Relaxed structures: MgMn3F8

In MgMn3F8, every Mn atom was replaced by Zn or Cd. Each began in the structure of MgMn3F8, and the atoms and the lattice relaxed within its symmetry.

MgZn3F8 (Immm), relaxed in PBE (VASP):
{"group": "Immm", "cell": {"a": 6.323, "b": 6.745, "c": 6.756}, "sites": [["F", "4i", 0, 0, 0.3029], ["F", "4j", 0, 0.5, 0.1999], ["F", "8n", 0.2437, 0.306, 0.5], ["Mg", "2b", 0, 0.5, 0.5], ["Zn", "2a", 0, 0, 0], ["Zn", "4f", 0.2484, 0.5, 0]]}

MgCd3F8 (Immm), relaxed in PBE (VASP):
{"group": "Immm", "cell": {"a": 6.888, "b": 7.177, "c": 7.208}, "sites": [["Cd", "2a", 0, 0, 0], ["Cd", "4f", 0.2466, 0.5, 0], ["F", "4i", 0, 0, 0.3031], ["F", "4j", 0, 0.5, 0.2109], ["F", "8n", 0.2248, 0.3153, 0.5], ["Mg", "2b", 0, 0.5, 0.5]]}

MgCd3F8 (Immm), held on the lattice of MgMn3F8, relaxed in PBE (VASP):
{"group": "Immm", "cell": {"a": 6.534, "b": 6.895, "c": 6.898}, "sites": [["Cd", "2a", 0, 0, 0], ["Cd", "4f", 0.2422, 0.5, 0], ["F", "4i", 0, 0, 0.3028], ["F", "4j", 0, 0.5, 0.2188], ["F", "8n", 0.2233, 0.3125, 0.5], ["Mg", "2b", 0, 0.5, 0.5]]}
